Tetragonal PtCdC2 from first principles

The starting structure is that of ScCoC2 (P4/nmm), with Sc replaced by Cd and Co replaced by Pt.

The geometry is from PBE (VASP, 520 eV cutoff) under symmetry constraints.

Computing times, on virtual CPUs of a shared server
Method | k-points | One run
PBE (VASP) | 9×9×5 | 3 min on 1 CPU
One run is the wall time to compute the 8-atom cell from scratch, at fixed geometry with those k-points, plus any analysis of its bands, orbitals and charges, which differs between methods.

A machine-learned potential finds that this structure, once disturbed, distorts and gains at least 233 meV per atom. The density of states is a broadened average over interpolated bands, and can be 20% or more from the value at the Fermi level itself. The orbitals' densities at the program's own Fermi level add up to more than the PBE density of states. Two such values in three are over 10% too low, and some by half. The formation energy's elemental references include diamond-cubic C.

Property | PBE
Formation energy (eV/atom) | 0.880
Volume per atom (Å³) | 13.86
Density of states at E_F (states/eV per atom) | 0.06

It has no band gap in PBE, and the states at the Fermi level are mainly Pt d. The machine-learned potential PET-OMat-S has no result, as it relaxes the crystal to another structure.

In PBE it is unstable against its elements.

The crystal is tetragonal (P4/nmm). Its primitive cell in POSCAR format:
PtCdC2
1.0
4.0303 0 0
0 4.0303 0
0 0 6.8238
C Cd Pt
4 2 2
Direct
0 0.5 0.834
0.5 0 0.3556
0.5 0 0.166
0 0.5 0.6444
0.5 0 0.6778
0 0.5 0.3222
0.5 0.5 0
0 0 0